Relaxed structures: In2GaAsSb2

One point defect at a time was put into In2GaAsSb2: In-on-Ga antisite; Sb-on-As antisite; In vacancy (next to 3 As and 1 Sb). The perfect cell has 24 atoms. Its lattice was held, and the atoms relaxed.

A neutral In-on-Ga antisite in In2GaAsSb2 (Pmn21), 24-atom cell, relaxed in PBEsol (VASP):
24
Lattice="-4.4175 0 -6.2211 4.4175 0 -6.2211 0 -13.2617 0" pbc="T T T"
In -0.002 -5.661 -12.299
In -2.209 -7.66 -9.198
In 2.209 -7.698 -9.191
Sb -0.099 -3.452 -7.822
Sb 0.001 -11.969 -7.737
As 0.005 -7.75 -7.707
Ga 0.002 -9.755 -6.296
In 0.002 -1.105 -6.3
In 0.002 -5.661 -6.078
Sb -2.209 -9.799 -4.831
Sb 2.209 -9.813 -4.811
As -2.209 -5.652 -4.621
As 2.209 -5.538 -4.577
Sb 2.209 -1.282 -4.61
Sb -2.209 -1.144 -4.639
In 2.209 -12.117 -3.202
In -2.209 -12.046 -3.189
In -2.209 -3.496 -3.156
Ga 2.209 -3.514 -3.181
Sb 0.099 -3.452 -1.601
Sb -0.001 -11.969 -1.516
As -0.005 -7.75 -1.486
Ga -0.002 -9.755 -0.075
In -0.002 -1.105 -0.079

A neutral Sb-on-As antisite in In2GaAsSb2 (Pmn21), 24-atom cell, relaxed in PBEsol (VASP):
24
Lattice="-4.4175 0 -6.2211 4.4175 0 -6.2211 0 -13.2617 0" pbc="T T T"
In -2.209 -7.663 -9.204
In 2.209 -7.764 -9.149
Sb -0.007 -3.419 -7.911
Sb -0.006 -11.989 -7.712
As -0.003 -7.78 -7.696
Ga -0.007 -9.775 -6.273
In -0.007 -1.137 -6.288
In 0.092 -5.627 -6.162
In 4.326 -5.627 -6.162
Sb -2.209 -9.845 -4.801
Sb 2.209 -9.821 -4.805
Sb -2.209 -5.517 -4.583
As 2.209 -5.534 -4.577
Sb 2.209 -1.269 -4.612
Sb -2.209 -1.204 -4.604
In -2.209 -12.095 -3.161
In 2.209 -12.117 -3.187
Ga 2.209 -3.499 -3.192
Ga -2.209 -3.357 -3.123
Sb 0.007 -3.419 -1.69
Sb 0.006 -11.989 -1.491
As 0.003 -7.78 -1.475
Ga 0.007 -9.775 -0.052
In 0.007 -1.137 -0.067

A neutral In vacancy (next to 3 As and 1 Sb) in In2GaAsSb2 (Pmn21), 24-atom cell, relaxed in PBEsol (VASP):
23
Lattice="-4.4175 0 -6.2211 4.4175 0 -6.2211 0 -13.2617 0" pbc="T T T"
In 0.011 -5.786 -12.405
In 2.209 -11.842 -9.316
In -2.209 -7.686 -9.079
As 0.182 -7.828 -7.911
Sb -0.011 -3.514 -7.936
Sb -0.067 -11.905 -7.61
In -0.028 -1.172 -6.313
Ga -4.315 -9.578 -6.216
Ga -0.102 -9.578 -6.216
In -0.011 -5.786 -6.183
Sb 2.209 -9.771 -4.83
As -2.209 -5.92 -4.623
As 2.209 -5.638 -4.642
Sb 2.209 -1.283 -4.606
Sb -2.209 -9.156 -4.463
Sb -2.209 -1.224 -4.503
Ga 2.209 -3.595 -3.257
In 2.209 -12.076 -3.207
Ga -2.209 -3.732 -3.248
As -0.182 -7.828 -1.69
Sb 0.011 -3.514 -1.715
Sb 0.067 -11.905 -1.389
In 0.028 -1.172 -0.092
